Relaxed structures: La3GeS2

The S and Ge atoms of La3GeS2 were arranged in different patterns on the sites that they share. All patterns used one cell of 12 atoms with 6 of these sites, and the atoms and the lattice relaxed.

La3GeS2 (C2/m), Immm order, relaxed in r2SCAN (VASP):
{"group": "C2/m", "cell": {"a": 7.388, "b": 12.752, "c": 4.291, "beta": 125.48}, "sites": [["Ge", "2d", 0, 0.5, 0.5], ["La", "2a", 0, 0, 0], ["La", "4g", 0, 0.3328, 0], ["S", "4h", 0, 0.1656, 0.5]]}

La3GeS2 (C2/m), Immm order, relaxed in PBEsol (Quantum ESPRESSO):
{"group": "C2/m", "cell": {"a": 7.282, "b": 12.543, "c": 4.237, "beta": 125.57}, "sites": [["Ge", "2d", 0, 0.5, 0.5], ["La", "2a", 0, 0, 0], ["La", "4g", 0, 0.3299, 0], ["S", "4h", 0, 0.1647, 0.5]]}

La3GeS2 (C2/c), relaxed in PBEsol (Quantum ESPRESSO):
{"group": "C2/c", "cell": {"a": 7.267, "b": 12.599, "c": 7.301, "beta": 109.55}, "sites": [["Ge", "4e", 0, 0.0829, 0.75], ["La", "4c", 0.25, 0.25, 0], ["La", "8f", 0.2448, 0.4153, 0.4994], ["S", "4e", 0, 0.2483, 0.25], ["S", "4e", 0, 0.4167, 0.75]]}

La3GeS2 (C2/m), C2/m order, relaxed in PBEsol (Quantum ESPRESSO):
{"group": "C2/m", "cell": {"a": 7.306, "b": 12.652, "c": 7.25, "beta": 109.6}, "sites": [["Ge", "4g", 0, 0.3333, 0], ["La", "4i", 0.2473, 0, 0.7481], ["La", "8j", 0.2498, 0.1656, 0.2523], ["S", "2a", 0, 0, 0], ["S", "2d", 0, 0.5, 0.5], ["S", "4h", 0, 0.1682, 0.5]]}
